Relaxed structures: Re3SnS4Te4

In Re3SnS4Te4, one S atom in 16 (next to 3 Re) was replaced by P, As or Se. All runs used one cell of 48 atoms, in which the atoms and the lattice relaxed.

P substituting for S (next to 3 Re) in Re3SnS4Te4 (R3m), 1 in 16, relaxed in r2SCAN:
{"group": "R3m", "cell": {"a": 14.16, "c": 20.747}, "sites": [["P", "3a", 0, 0, 0.8755], ["Re", "9b", 0.1018, 0.2035, 0.2925], ["Re", "9b", 0.129, 0.0645, 0.9609], ["Re", "18c", 0.1018, 0.3986, 0.2919], ["S", "9b", 0.0006, 0.5003, 0.8761], ["S", "9b", 0.078, 0.1561, 0.0344], ["S", "9b", 0.1768, 0.0884, 0.6985], ["S", "18c", 0.0116, 0.2565, 0.366], ["Sn", "3a", 0, 0, 0.1232], ["Sn", "9b", 0.1678, 0.3355, 0.4547], ["Te", "3a", 0, 0, 0.3589], ["Te", "9b", 0.0018, 0.5009, 0.3592], ["Te", "9b", 0.0806, 0.1612, 0.5545], ["Te", "9b", 0.1736, 0.0868, 0.2225], ["Te", "18c", 0.0054, 0.2509, 0.8892]]}

P substituting for S (next to 3 Re) in Re3SnS4Te4 (R3m), 1 in 16, relaxed in PBEsol:
{"group": "R3m", "cell": {"a": 13.995, "c": 20.737}, "sites": [["P", "3a", 0, 0, 0.8753], ["Re", "9b", 0.1014, 0.2028, 0.2926], ["Re", "9b", 0.1299, 0.0649, 0.9612], ["Re", "18c", 0.1014, 0.3989, 0.2919], ["S", "9b", 0.0008, 0.5004, 0.876], ["S", "9b", 0.0789, 0.1577, 0.0345], ["S", "9b", 0.1751, 0.0875, 0.6982], ["S", "18c", 0.0101, 0.2559, 0.3659], ["Sn", "3a", 0, 0, 0.1227], ["Sn", "9b", 0.168, 0.336, 0.4542], ["Te", "3a", 0, 0, 0.3586], ["Te", "9b", 0.0018, 0.5009, 0.359], ["Te", "9b", 0.0802, 0.1605, 0.5546], ["Te", "9b", 0.1745, 0.0872, 0.2228], ["Te", "18c", 0.0063, 0.2511, 0.8895]]}

As substituting for S (next to 3 Re) in Re3SnS4Te4 (R3m), 1 in 16, relaxed in r2SCAN:
{"group": "R3m", "cell": {"a": 14.171, "c": 20.736}, "sites": [["As", "3a", 0, 0, 0.8678], ["Re", "9b", 0.1017, 0.2034, 0.2926], ["Re", "9b", 0.1296, 0.0648, 0.9601], ["Re", "18c", 0.1019, 0.3985, 0.2925], ["S", "9b", 0.0001, 0.5001, 0.8766], ["S", "9b", 0.0779, 0.1559, 0.0334], ["S", "9b", 0.1773, 0.0886, 0.6995], ["S", "18c", 0.0114, 0.256, 0.3662], ["Sn", "3a", 0, 0, 0.1224], ["Sn", "9b", 0.1671, 0.3343, 0.455], ["Te", "3a", 0, 0, 0.3589], ["Te", "9b", 0.0009, 0.5004, 0.3595], ["Te", "9b", 0.0804, 0.1609, 0.5555], ["Te", "9b", 0.1734, 0.0867, 0.2223], ["Te", "18c", 0.0051, 0.2518, 0.8892]]}

As substituting for S (next to 3 Re) in Re3SnS4Te4 (R3m), 1 in 16, relaxed in PBEsol:
{"group": "R3m", "cell": {"a": 14.002, "c": 20.717}, "sites": [["As", "3a", 0, 0, 0.8676], ["Re", "9b", 0.1013, 0.2027, 0.2927], ["Re", "9b", 0.1304, 0.0652, 0.9604], ["Re", "18c", 0.1015, 0.3989, 0.2925], ["S", "9b", 0.0002, 0.5001, 0.8764], ["S", "9b", 0.0788, 0.1576, 0.0335], ["S", "9b", 0.1755, 0.0877, 0.6992], ["S", "18c", 0.01, 0.2554, 0.3662], ["Sn", "3a", 0, 0, 0.1219], ["Sn", "9b", 0.1674, 0.3348, 0.4546], ["Te", "3a", 0, 0, 0.3588], ["Te", "9b", 0.0009, 0.5005, 0.3592], ["Te", "9b", 0.0801, 0.1601, 0.5556], ["Te", "9b", 0.1742, 0.0871, 0.2227], ["Te", "18c", 0.0062, 0.2519, 0.8895]]}

Se substituting for S (next to 3 Re) in Re3SnS4Te4 (R3m), 1 in 16, relaxed in r2SCAN:
{"group": "R3m", "cell": {"a": 14.181, "c": 20.694}, "sites": [["Re", "9b", 0.1015, 0.203, 0.2926], ["Re", "9b", 0.131, 0.0655, 0.9581], ["Re", "18c", 0.1019, 0.3984, 0.2932], ["S", "9b", 0.0777, 0.1553, 0.0318], ["S", "9b", 0.1669, 0.3338, 0.2103], ["S", "9b", 0.1781, 0.089, 0.7008], ["S", "18c", 0.0111, 0.2552, 0.3666], ["Se", "3a", 0, 0, 0.8677], ["Sn", "3a", 0, 0, 0.1208], ["Sn", "9b", 0.0011, 0.5006, 0.1223], ["Te", "3a", 0, 0, 0.359], ["Te", "9b", 0.08, 0.16, 0.5564], ["Te", "9b", 0.167, 0.334, 0.6926], ["Te", "9b", 0.1726, 0.0863, 0.2221], ["Te", "18c", 0.0061, 0.2543, 0.8888]]}

Se substituting for S (next to 3 Re) in Re3SnS4Te4 (R3m), 1 in 16, relaxed in PBEsol:
{"group": "R3m", "cell": {"a": 14.022, "c": 20.664}, "sites": [["Re", "9b", 0.1012, 0.2023, 0.2927], ["Re", "9b", 0.1315, 0.0658, 0.958], ["Re", "18c", 0.1015, 0.3987, 0.2933], ["S", "9b", 0.0784, 0.1567, 0.0316], ["S", "9b", 0.167, 0.334, 0.2102], ["S", "9b", 0.1768, 0.0884, 0.7009], ["S", "18c", 0.0095, 0.2542, 0.3666], ["Se", "3a", 0, 0, 0.8672], ["Sn", "3a", 0, 0, 0.1203], ["Sn", "9b", 0.0015, 0.5008, 0.1221], ["Te", "3a", 0, 0, 0.3587], ["Te", "9b", 0.0795, 0.159, 0.5569], ["Te", "9b", 0.1672, 0.3343, 0.6921], ["Te", "9b", 0.1735, 0.0868, 0.2223], ["Te", "18c", 0.0071, 0.2549, 0.889]]}
